Crystal record: La2Mn2O3Te2 (Immm)

La2Mn2O3Te2 was built from La2Mn2O3Se2 (I4/mmm) by replacing Se by Te.

Method
The geometry is from HSE06 (our DFT code, 420 eV cutoff) under symmetry constraints. Values from r2SCAN (our DFT code) and the machine-learned potential PET-OMat-S follow a separate relaxation.

Computing times, on virtual CPUs of a shared AMD EPYC server
Method | k-points | One run
HSE06 (our DFT code) | 4×4×4 | 53 s on 4 CPUs
r2SCAN (our DFT code) | 7×7×7 | 3.3 min on 1 CPU
LAK (VASP) | 7×7×7 | not given
TASK (VASP) | 7×7×7 | not given
M06-2X (VASP) | 4×4×4 | not given
PET-OMat-S | n/a | under 1 s on 1 CPU
PBEsol+DMFT (w2dynamics) | 8×8×8 | not given
One run is the wall time to compute the 9-atom cell from scratch, at fixed geometry with those k-points, plus any analysis of its bands, orbitals and charges, which differs between methods. Semilocal runs correct the energies, forces and stresses of HSE06 (our DFT code) for a coarse k-mesh, and a single run's time leaves them out. DMFT's k-points and times are for primitive cells, which can have fewer atoms, and one run covers its bands and all the iterations of its loop.

To within 0.02 Å, the relaxed crystal has the higher symmetry I4/mmm. In a test of crystals so near a higher symmetry, about one in twenty had stopped over 1 meV per atom short of its minimum. Spin-orbit coupling is left out of the properties listed below, though the crystal holds Te. The formation energy's elemental references include antiferromagnetic fcc Mn. The HSE06 k-mesh is coarse, which can put its gap about 0.05 eV off. Bulk La2Mn2O3Te2 was computed with one antiparallel order, which can lower its symmetry. At its relaxed geometry under PBEsol, the parallel order ends about 285 meV per magnetic atom higher, and no other order was tried.

Properties
Method | Band gap (eV) | Formation energy (eV/atom) | Volume per atom (Å³) | Bulk modulus (GPa)
HSE06 | 2.28 | −2.332 | 20.13 | n/a
r2SCAN | 1.14 | −2.379 | 20.07 | n/a
PET-OMat-S | n/a | n/a | 20.87 | 66

M06-2X typically makes a semiconductor's gap 2.3 eV too wide. The hybrid M06-2X in the program VASP disagrees on the band gap, giving 4.98 eV. PBEsol in our DFT code disagrees on the band gap, giving 0.00 eV. Dynamical mean-field theory (PBEsol+DMFT in w2dynamics; U = 6.8 eV and J = 0.76 eV on Mn d; a static U of 8 eV on O p and 2 eV on Te p; no 4f states) describes the paramagnet at 600 K. Such results depend on U and J, and a gap is typically 0.6 eV off. The paramagnet is an insulator, whose states are 31% Mn d just below the gap and 11% just above. It has a gap of about 2.6 eV and unscreened d moments of up to 4.8 μB.

Stability
At 0 K, HSE06 finds no imaginary vibration at the zone centre.

Structure
The crystal is orthorhombic (Immm). Its primitive cell in POSCAR format:
La2Mn2O3Te2
1.0
0 -4.1758 0
-4.1768 0 0
2.0884 -2.0879 -10.3894
O Mn Te La
3 2 2 2
Direct
0 0 0
0.75 0.75 0.5
0.25 0.25 0.5
0.5 0 0
0 0.5 0
0.3975 0.6025 0.205
0.6025 0.3975 0.795
0.1937 0.8063 0.6126
0.8063 0.1937 0.3874